Relaxed structures: ZnSnBi2

One point defect at a time was put into ZnSnBi2: Sn vacancy; Bi vacancy (next to 3 Sn and 1 Zn); Sn-on-Bi antisite (next to 1 Sn and 3 Zn). The perfect cell has 28 atoms. Its lattice was held, and the atoms relaxed.

A neutral Sn vacancy in ZnSnBi2 (R3m), 28-atom cell, relaxed in PBE (VASP):
{"group": "R3", "cell": {"a": 12.393, "c": 22.634}, "sites": [["Bi", "3a", 0, 0, 0.2976], ["Bi", "3a", 0, 0, 0.8306], ["Bi", "9b", 0.0464, 0.2351, 0.4957], ["Bi", "9b", 0.0474, 0.238, 0.0187], ["Bi", "9b", 0.1411, 0.7175, 0.3537], ["Bi", "9b", 0.1681, 0.7078, 0.8448], ["Sn", "9b", 0.0514, 0.2419, 0.8871], ["Sn", "9b", 0.1378, 0.7134, 0.2219], ["Zn", "3a", 0, 0, 0.7033], ["Zn", "9b", 0.0408, 0.2203, 0.3624], ["Zn", "9b", 0.142, 0.7131, 0.7145]]}

A neutral Bi vacancy (next to 3 Sn and 1 Zn) in ZnSnBi2 (R3m), 28-atom cell, relaxed in PBE (VASP):
{"group": "R3", "cell": {"a": 12.393, "c": 22.634}, "sites": [["Bi", "3a", 0, 0, 0.9257], ["Bi", "9b", 0.0461, 0.2376, 0.5848], ["Bi", "9b", 0.0547, 0.2522, 0.071], ["Bi", "9b", 0.1367, 0.7086, 0.9211], ["Bi", "9b", 0.1464, 0.7283, 0.4074], ["Sn", "3a", 0, 0, 0.7949], ["Sn", "9b", 0.0355, 0.1846, 0.4555], ["Sn", "9b", 0.1442, 0.7176, 0.7902], ["Zn", "3a", 0, 0, 0.2597], ["Zn", "9b", 0.051, 0.2411, 0.9435], ["Zn", "9b", 0.1481, 0.7106, 0.2825]]}

A neutral Sn-on-Bi antisite (next to 1 Sn and 3 Zn) in ZnSnBi2 (R3m), 28-atom cell, relaxed in PBE (VASP):
{"group": "R3", "cell": {"a": 12.393, "c": 22.634}, "sites": [["Bi", "3a", 0, 0, 0.8312], ["Bi", "9b", 0.0483, 0.239, 0.4968], ["Bi", "9b", 0.0486, 0.2398, 0.019], ["Bi", "9b", 0.1436, 0.7166, 0.3516], ["Bi", "9b", 0.1451, 0.7139, 0.8307], ["Sn", "3a", 0, 0, 0.2257], ["Sn", "3a", 0, 0, 0.3535], ["Sn", "9b", 0.0488, 0.2392, 0.8886], ["Sn", "9b", 0.143, 0.7149, 0.2212], ["Zn", "3a", 0, 0, 0.703], ["Zn", "9b", 0.0458, 0.2308, 0.3685], ["Zn", "9b", 0.1423, 0.7149, 0.7025]]}
